Computed properties of KCo2Zn9 (P6/mmm)

This crystal was derived from KCo2In9 (P6/mmm) by replacing In by Zn.

GPAW relaxed the cell in PBEsol, with GPAW's PBE PAW data sets, plane waves to 650 eV, Gaussian smearing of 0.1 eV. A copy was also relaxed with the machine-learned potential MACE-MPA-0 and optB88-vdW (VASP).

Computing times, on virtual CPUs of a shared Intel Xeon server
Method | k-points | One run
PBEsol (GPAW) | 5×5×9 | 3.2 min on 8 CPUs
optB88-vdW (VASP) | 5×5×9 | not given
LAK (VASP) | 5×5×9 | not given
MACE-MPA-0 | n/a | under 1 s on 1 CPU
One run is the wall time to compute the 12-atom cell from scratch, at fixed geometry with those k-points, plus any analysis of its bands, orbitals and charges, which differs between methods.

The properties listed below are for a state with no moment on Co. The density of states is a broadened average over interpolated bands, and can be 20% or more from the value at the Fermi level itself.

The crystal is hexagonal (P6/mmm). Its primitive cell in extended XYZ format, in Å:
12
Lattice="0 3.9987 6.926 0 -7.9974 0 3.6757 0 0" pbc="T T T"
K 0 0 0
Co 0 0 4.617
Co 0 -3.999 2.309
Zn 1.838 -1.422 5.438
Zn 0 -1.999 3.463
Zn 0 1.999 3.463
Zn 1.838 0 2.975
Zn 1.838 -2.577 1.488
Zn 1.838 -5.421 1.488
Zn 1.838 -3.999 3.951
Zn 0 -3.999 0
Zn 1.838 1.422 5.438

Property | PBEsol | MACE-MPA-0 | optB88-vdW
Formation energy (eV/atom) | 0.101 | 0.048 | 0.019
Volume per atom (Å³) | 16.97 | 18.14 | 17.81
Bulk modulus (GPa) | n/a | 37 | n/a
Density of states within 0.4 eV of E_F (states/eV per atom) | 0.54 | n/a | 0.55
Highest phonon at Γ (cm⁻¹) | n/a | 294 | n/a

It has no band gap in PBEsol, and the states at the Fermi level are mainly Co d and Zn p.

At 0 K, local-orbital LDA in the program CP2K finds it unstable, with imaginary vibration at the zone centre (down to 45i cm⁻¹). In PBEsol it is unstable against its elements.